Relaxed structures: W4CuAgGa2

Biaxial strain was applied to W4CuAgGa2 in the (001) plane. Positive strain is tensile. Indices refer to the conventional cell of the ordered crystal (Pm). The atoms and the rest of the lattice relaxed, so that the only stress is the imposed one.

W4CuAgGa2 (Pm), relaxed in HSEsol:
{"group": "Pm", "cell": {"a": 4.33, "b": 3.158, "c": 8.867, "beta": 91.88}, "sites": [["Ag", "1b", 0.5798, 0.5, 0.3914], ["Cu", "1a", 0.4198, 0, 0.6263], ["Ga", "1a", 0.0772, 0, 0.3654], ["Ga", "1b", 0.9409, 0.5, 0.6341], ["W", "1a", 0.5034, 0, 0.1197], ["W", "1a", 0.9889, 0, 0.8726], ["W", "1b", 0.0019, 0.5, 0.1205], ["W", "1b", 0.4882, 0.5, 0.8701]]}

W4CuAgGa2 (Pm), -1.5% biaxial strain in the (001) plane, relaxed in r2SCAN:
{"group": "Pm", "cell": {"a": 4.31, "b": 3.132, "c": 9.033, "beta": 91.7}, "sites": [["Ag", "1b", 0.5886, 0.5, 0.3924], ["Cu", "1a", 0.414, 0, 0.6263], ["Ga", "1a", 0.0859, 0, 0.3662], ["Ga", "1b", 0.936, 0.5, 0.6337], ["W", "1a", 0.5004, 0, 0.1199], ["W", "1a", 0.988, 0, 0.8718], ["W", "1b", 0.4877, 0.5, 0.8692], ["W", "1b", 0.9994, 0.5, 0.1206]]}

W4CuAgGa2 (Pm), -1.5% biaxial strain in the (001) plane, relaxed in PBEsol:
{"group": "Pm", "cell": {"a": 4.346, "b": 3.051, "c": 9.074, "beta": 91.19}, "sites": [["Ag", "1a", 0.6037, 0, 0.6078], ["Cu", "1b", 0.3908, 0.5, 0.3765], ["Ga", "1a", 0.9154, 0, 0.3676], ["Ga", "1b", 0.1017, 0.5, 0.6315], ["W", "1a", 0.5053, 0, 0.1308], ["W", "1a", 0.9882, 0, 0.8793], ["W", "1b", 0.0065, 0.5, 0.1277], ["W", "1b", 0.4886, 0.5, 0.8789]]}

W4CuAgGa2 (Pm), -1.5% biaxial strain in the (001) plane, relaxed in HSE06:
{"group": "Pm", "cell": {"a": 4.318, "b": 3.117, "c": 9.123, "beta": 91.69}, "sites": [["Ag", "1b", 0.5838, 0.5, 0.3921], ["Cu", "1a", 0.4217, 0, 0.6281], ["Ga", "1a", 0.0798, 0, 0.3616], ["Ga", "1b", 0.9376, 0.5, 0.6359], ["W", "1a", 0.5004, 0, 0.1191], ["W", "1a", 0.9884, 0, 0.873], ["W", "1b", 0.4884, 0.5, 0.8713], ["W", "1b", 0.9998, 0.5, 0.1188]]}

W4CuAgGa2 (Pm), -1.5% biaxial strain in the (001) plane, relaxed in HSEsol:
{"group": "Pm", "cell": {"a": 4.26, "b": 3.114, "c": 9.008, "beta": 92.14}, "sites": [["Ag", "1b", 0.5776, 0.5, 0.3922], ["Cu", "1a", 0.4248, 0, 0.6273], ["Ga", "1a", 0.0741, 0, 0.3638], ["Ga", "1b", 0.9413, 0.5, 0.6343], ["W", "1a", 0.5037, 0, 0.1206], ["W", "1a", 0.9873, 0, 0.872], ["W", "1b", 0.0035, 0.5, 0.1202], ["W", "1b", 0.4876, 0.5, 0.8696]]}

W4CuAgGa2 (Pm), +1.5% biaxial strain in the (001) plane, relaxed in r2SCAN:
{"group": "Pm", "cell": {"a": 4.442, "b": 3.228, "c": 8.762, "beta": 91.93}, "sites": [["Ag", "1b", 0.5829, 0.5, 0.3908], ["Cu", "1a", 0.4073, 0, 0.6265], ["Ga", "1a", 0.0834, 0, 0.3684], ["Ga", "1b", 0.9393, 0.5, 0.6329], ["W", "1a", 0.5044, 0, 0.1172], ["W", "1a", 0.9895, 0, 0.8729], ["W", "1b", 0.0038, 0.5, 0.1209], ["W", "1b", 0.4893, 0.5, 0.8704]]}

W4CuAgGa2 (Pm), +1.5% biaxial strain in the (001) plane, relaxed in PBEsol:
{"group": "Pm", "cell": {"a": 4.478, "b": 3.144, "c": 8.818, "beta": 91.06}, "sites": [["Ag", "1a", 0.5991, 0, 0.608], ["Cu", "1b", 0.3863, 0.5, 0.3763], ["Ga", "1a", 0.9224, 0, 0.3681], ["Ga", "1b", 0.0983, 0.5, 0.6302], ["W", "1a", 0.505, 0, 0.1306], ["W", "1a", 0.9902, 0, 0.8793], ["W", "1b", 0.0069, 0.5, 0.1266], ["W", "1b", 0.4918, 0.5, 0.8808]]}

W4CuAgGa2 (Pm), +1.5% biaxial strain in the (001) plane, relaxed in HSE06:
{"group": "Pm", "cell": {"a": 4.45, "b": 3.212, "c": 8.849, "beta": 91.78}, "sites": [["Ag", "1b", 0.5819, 0.5, 0.3896], ["Cu", "1a", 0.4129, 0, 0.6274], ["Ga", "1a", 0.0812, 0, 0.364], ["Ga", "1b", 0.9359, 0.5, 0.6361], ["W", "1a", 0.5049, 0, 0.115], ["W", "1a", 0.9911, 0, 0.8754], ["W", "1b", 0.0028, 0.5, 0.1184], ["W", "1b", 0.4893, 0.5, 0.8741]]}

W4CuAgGa2 (Pm), +1.5% biaxial strain in the (001) plane, relaxed in HSEsol:
{"group": "Pm", "cell": {"a": 4.39, "b": 3.209, "c": 8.725, "beta": 92.23}, "sites": [["Ag", "1b", 0.5758, 0.5, 0.3898], ["Cu", "1a", 0.4179, 0, 0.6266], ["Ga", "1a", 0.0756, 0, 0.3665], ["Ga", "1b", 0.9415, 0.5, 0.6339], ["W", "1a", 0.5067, 0, 0.117], ["W", "1a", 0.9887, 0, 0.8737], ["W", "1b", 0.0058, 0.5, 0.1204], ["W", "1b", 0.4881, 0.5, 0.872]]}

W4CuAgGa2 (Pm), +3% biaxial strain in the (001) plane, relaxed in r2SCAN:
{"group": "Pm", "cell": {"a": 4.508, "b": 3.276, "c": 8.639, "beta": 91.72}, "sites": [["Ag", "1b", 0.5813, 0.5, 0.391], ["Cu", "1a", 0.4018, 0, 0.6263], ["Ga", "1a", 0.0836, 0, 0.3689], ["Ga", "1b", 0.9416, 0.5, 0.6324], ["W", "1a", 0.505, 0, 0.1163], ["W", "1a", 0.9914, 0, 0.8734], ["W", "1b", 0.0041, 0.5, 0.1212], ["W", "1b", 0.4913, 0.5, 0.8703]]}

W4CuAgGa2 (Pm), +3% biaxial strain in the (001) plane, relaxed in PBEsol:
{"group": "Pm", "cell": {"a": 4.544, "b": 3.19, "c": 8.67, "beta": 90.7}, "sites": [["Ag", "1a", 0.5939, 0, 0.6084], ["Cu", "1b", 0.3844, 0.5, 0.3759], ["Ga", "1a", 0.9264, 0, 0.3681], ["Ga", "1b", 0.0949, 0.5, 0.6301], ["W", "1a", 0.504, 0, 0.1297], ["W", "1a", 0.9942, 0, 0.8796], ["W", "1b", 0.0061, 0.5, 0.1252], ["W", "1b", 0.4962, 0.5, 0.8829]]}

W4CuAgGa2 (Pm), +3% biaxial strain in the (001) plane, relaxed in HSE06:
{"group": "Pm", "cell": {"a": 4.515, "b": 3.259, "c": 8.73, "beta": 91.51}, "sites": [["Ag", "1b", 0.5817, 0.5, 0.3895], ["Cu", "1a", 0.4066, 0, 0.6268], ["Ga", "1a", 0.0829, 0, 0.3654], ["Ga", "1b", 0.9359, 0.5, 0.6354], ["W", "1a", 0.505, 0, 0.1146], ["W", "1a", 0.9934, 0, 0.8758], ["W", "1b", 0.0029, 0.5, 0.1188], ["W", "1b", 0.4916, 0.5, 0.8738]]}

W4CuAgGa2 (Pm), +3% biaxial strain in the (001) plane, relaxed in HSEsol:
{"group": "Pm", "cell": {"a": 4.454, "b": 3.257, "c": 8.604, "beta": 91.92}, "sites": [["Ag", "1b", 0.5758, 0.5, 0.39], ["Cu", "1a", 0.4128, 0, 0.6262], ["Ga", "1a", 0.0772, 0, 0.3677], ["Ga", "1b", 0.9427, 0.5, 0.6332], ["W", "1a", 0.506, 0, 0.1165], ["W", "1a", 0.9904, 0, 0.8741], ["W", "1b", 0.0051, 0.5, 0.1207], ["W", "1b", 0.4899, 0.5, 0.8717]]}

W4CuAgGa2 (Pm), +3% biaxial strain in the (001) plane, other dimensions held, relaxed in r2SCAN:
{"group": "Pm", "cell": {"a": 4.508, "b": 3.276, "c": 8.9, "beta": 91.88}, "sites": [["Ag", "1b", 0.5899, 0.5, 0.3896], ["Cu", "1a", 0.3969, 0, 0.6284], ["Ga", "1a", 0.0906, 0, 0.3638], ["Ga", "1b", 0.9306, 0.5, 0.6372], ["W", "1a", 0.5059, 0, 0.1143], ["W", "1a", 0.9917, 0, 0.8752], ["W", "1b", 0.0042, 0.5, 0.1184], ["W", "1b", 0.4902, 0.5, 0.873]]}

W4CuAgGa2 (Pm), +3% biaxial strain in the (001) plane, other dimensions held, relaxed in PBEsol:
{"group": "Pm", "cell": {"a": 4.544, "b": 3.19, "c": 8.953, "beta": 91.23}, "sites": [["Ag", "1a", 0.6056, 0, 0.609], ["Cu", "1b", 0.3784, 0.5, 0.3745], ["Ga", "1a", 0.9161, 0, 0.3642], ["Ga", "1b", 0.1044, 0.5, 0.6344], ["W", "1a", 0.5045, 0, 0.1277], ["W", "1a", 0.99, 0, 0.8822], ["W", "1b", 0.008, 0.5, 0.1241], ["W", "1b", 0.493, 0.5, 0.8839]]}

W4CuAgGa2 (Pm), +3% biaxial strain in the (001) plane, other dimensions held, relaxed in HSE06:
{"group": "Pm", "cell": {"a": 4.515, "b": 3.259, "c": 8.988, "beta": 91.54}, "sites": [["Ag", "1b", 0.5892, 0.5, 0.3888], ["Cu", "1a", 0.406, 0, 0.6297], ["Ga", "1a", 0.088, 0, 0.3586], ["Ga", "1b", 0.9291, 0.5, 0.6406], ["W", "1a", 0.5042, 0, 0.1125], ["W", "1a", 0.9926, 0, 0.8777], ["W", "1b", 0.001, 0.5, 0.1156], ["W", "1b", 0.4899, 0.5, 0.8765]]}

W4CuAgGa2 (Pm), +3% biaxial strain in the (001) plane, other dimensions held, relaxed in HSEsol:
{"group": "Pm", "cell": {"a": 4.454, "b": 3.257, "c": 8.869, "beta": 91.92}, "sites": [["Ag", "1b", 0.5838, 0.5, 0.389], ["Cu", "1a", 0.411, 0, 0.6289], ["Ga", "1a", 0.0832, 0, 0.3612], ["Ga", "1b", 0.9341, 0.5, 0.6385], ["W", "1a", 0.5056, 0, 0.1142], ["W", "1a", 0.9905, 0, 0.8761], ["W", "1b", 0.0032, 0.5, 0.1174], ["W", "1b", 0.4886, 0.5, 0.8747]]}
